Crystal record: CoCuAg2 (Fm-3m)

This crystal was modelled from CoCuAl2 (Fm-3m; itself made from IrCoAl2 by substitution) by replacing Al by Ag.

Method
Our DFT code relaxed the cell in PBEsol, with our DFT code's soft PAW datasets, plane waves to 420 eV, Gaussian smearing of 0.1 eV. That geometry also served for all-electron PBE (FLEUR). A copy was also relaxed with the machine-learned potential PET-OMat-S.

Computing times, on virtual CPUs of a shared Intel Xeon (Granite Rapids) server
Method | k-points | One run
PBEsol (our DFT code) | 12×12×12 | 92 s on 1 CPU
PBE (FLEUR) | 12×12×12 | not given
PET-OMat-S | n/a | under 1 s on 1 CPU
One run is the wall time to compute the 4-atom cell from scratch, at fixed geometry with those k-points, plus any analysis of its bands, orbitals and charges, which differs between methods.

The plasma energy is the unscreened one, from the bands' slopes on the Fermi surface, which was sampled on a fine grid of its own, and not on the k-mesh. It is not the plasmon's energy, which is shifted by transitions between bands. Among metals that have been measured, Drude fits to optical data mostly come within 10% of such values for simple and noble metals. They are up to about 40% lower for transition metals and their compounds, and lower still for strongly correlated ones. The spins were started parallel, and another order may lie lower.

Structure
data_CoCuAg2
_symmetry_space_group_name_H-M 'Fm-3m'
_symmetry_Int_Tables_number 225
_cell_length_a 6.058
_cell_length_b 6.058
_cell_length_c 6.058
_cell_angle_alpha 90
_cell_angle_beta 90
_cell_angle_gamma 90
loop_
_atom_site_label
_atom_site_fract_x
_atom_site_fract_y
_atom_site_fract_z
Ag1 0.25 0.25 0.25
Co1 0 0 0
Cu1 0 0 0.5

Properties
Formation energy (eV/atom): PBEsol gives 0.395, PET-OMat-S gives 0.359
Spin moment per atom (μB): PBEsol gives 0.38, PBE gives 0.40
Volume per atom (Å³): PBEsol gives 13.89, PET-OMat-S gives 14.73
Drude plasma energy (mean over directions), in eV: PBEsol gives 6.15

It has no band gap in PBEsol, and the states at the Fermi level are mainly Co d.

Stability
At 0 K, PET-OMat-S finds almost no stiffness against one strain. In PBEsol it is unstable against its elements.